Crystal record: Hf6CN5 (Cmmm)

The starting structure is that of HfN (Fm-3m), with 1/6 of the N replaced by C in one ordered arrangement.

We optimised the atoms and lattice with plane-wave r2SCAN in our DFT code, keeping the symmetry. For comparison we relaxed it with PBEsol (our DFT code) and the machine-learned potential PET-MAD-S 1.6.

Computing times, on virtual CPUs of a shared AMD EPYC server
Method | k-points | One run
r2SCAN (our DFT code) | 7×7×7 | 1.9 min on 1 CPU
r2SCAN (VASP) | 7×7×7 | not given
PBEsol (our DFT code) | 7×7×7 | 80 s on 1 CPU
TASK (VASP) | 7×7×7 | not given
r2SCAN+rVV10+SOC (our DFT code) | 7×7×7 | 2.5 min on 2 CPUs
HSE06 (our DFT code) | 7×7×7 | 3.2 min on 12 CPUs
PET-MAD-S 1.6 | n/a | under 1 s on 1 CPU
One run is the wall time to compute the 12-atom cell from scratch, at fixed geometry with those k-points, plus any analysis of its bands, orbitals and charges, which differs between methods.

The formation energy's elemental references include diamond-cubic C. The density of states is a broadened average over interpolated bands, and can be 20% or more from the value at the Fermi level itself.

{"space_group": "Cmmm (No. 65)", "abc_angstrom": [4.541, 13.663, 4.541], "angles": [90, 90, 90], "sites": [["C", "2d", 0, 0, 0.5], ["N", "4i", 0, 0.1696, 0], ["N", "4j", 0, 0.3314, 0.5], ["N", "2b", 0, 0.5, 0], ["Hf", "4i", 0, 0.3359, 0], ["Hf", "2c", 0, 0.5, 0.5], ["Hf", "4j", 0, 0.1634, 0.5], ["Hf", "2a", 0, 0, 0]]}

At 0 K, PBEsol finds no imaginary vibration at the zone centre.

Property | Method and value
Formation energy (eV/atom) | r2SCAN gives −1.797, PBEsol gives −1.764, PET-MAD-S 1.6 gives −1.811
Volume per atom (Å³) | r2SCAN gives 11.74, PBEsol gives 11.54, PET-MAD-S 1.6 gives 11.78
Bulk modulus (GPa) | PBEsol gives 279, PET-MAD-S 1.6 gives 238
Density of states within 0.4 eV of E_F (states/eV per atom) | r2SCAN gives 0.25, PBEsol gives 0.26
Shear modulus (GPa) | PBEsol gives 176, PET-MAD-S 1.6 gives 147
Debye temperature from elasticity (K) | PBEsol gives 522, PET-MAD-S 1.6 gives 478

It has no band gap in r2SCAN, and the states at the Fermi level are mainly Hf d. It has none in HSE06 either.